Relaxed structures: TiTa2AlC2

The amount of Nb in TiTa2AlC2 was varied, by putting it in place of one Ta atom (site 2 of 4) in cells of 36 and 12 atoms. In each cell the atoms and the lattice relaxed.

TiTa2AlC2 (P3m1), relaxed in r2SCAN (GPAW):
{"group": "P3m1", "cell": {"a": 3.098, "c": 18.822}, "sites": [["Al", "1a", 0, 0, 0.2492], ["Al", "1a", 0, 0, 0.7489], ["C", "1b", "1/3", "2/3", 0.5674], ["C", "1b", "1/3", "2/3", 0.9316], ["C", "1c", "2/3", "1/3", 0.0723], ["C", "1c", "2/3", "1/3", 0.4313], ["Ta", "1a", 0, 0, 0.0016], ["Ta", "1b", "1/3", "2/3", 0.3683], ["Ta", "1c", "2/3", "1/3", 0.6309], ["Ta", "1c", "2/3", "1/3", 0.8674], ["Ti", "1a", 0, 0, 0.4995], ["Ti", "1b", "1/3", "2/3", 0.1318]]}

Nb substituting for Ta (site 2 of 4) in TiTa2AlC2 (P3m1), 8.33% Nb, relaxed in PBEsol (VASP):
{"group": "P31m", "cell": {"a": 5.344, "c": 18.706}, "sites": [["Al", "3c", 0, 0.6651, 0.2489], ["Al", "3c", 0, 0.6667, 0.7488], ["C", "1a", 0, 0, 0.5665], ["C", "1a", 0, 0, 0.9316], ["C", "2b", "1/3", "2/3", 0.5667], ["C", "2b", "1/3", "2/3", 0.9316], ["C", "3c", 0, 0.3332, 0.0729], ["C", "3c", 0, 0.3343, 0.4319], ["Nb", "1a", 0, 0, 0.3683], ["Ta", "2b", "1/3", "2/3", 0.3689], ["Ta", "3c", 0, 0.3333, 0.8676], ["Ta", "3c", 0, 0.3333, 0.6303], ["Ta", "3c", 0, 0.6667, 0.0017], ["Ti", "1a", 0, 0, 0.1316], ["Ti", "2b", "1/3", "2/3", 0.1313], ["Ti", "3c", 0, 0.6672, 0.4994]]}

Nb substituting for Ta (site 2 of 4) in TiTa2AlC2 (P3m1), 25% Nb, relaxed in PBEsol (VASP):
12
Lattice="3.0864 0 0 -1.5432 2.6729 0 0 0 18.7132" pbc="T T T"
Ta 0 0 0.028
C 1.543 0.891 1.361
Ti 0 1.782 2.452
Al 0 0 4.657
Nb 0 1.782 6.903
C 1.543 0.891 8.087
Ti 0 0 9.347
C 0 1.782 10.605
Ta 1.543 0.891 11.797
Al 0 0 14.012
Ta 1.543 0.891 16.239
C 0 1.782 17.432

Nb substituting for Ta (site 2 of 4) in TiTa2AlC2 (P3m1), 25% Nb, relaxed in r2SCAN (GPAW):
12
Lattice="3.101 0 0 -1.5505 2.6855 0 0 0 18.8311" pbc="T T T"
Ta 0 0 0.022
C 1.55 0.895 1.355
Ti 0 1.79 2.471
Al 0 0 4.689
Nb 0 1.79 6.941
C 1.55 0.895 8.134
Ti 0 0 9.41
C 0 1.79 10.69
Ta 1.55 0.895 11.884
Al 0 0 14.104
Ta 1.55 0.895 16.333
C 0 1.79 17.538
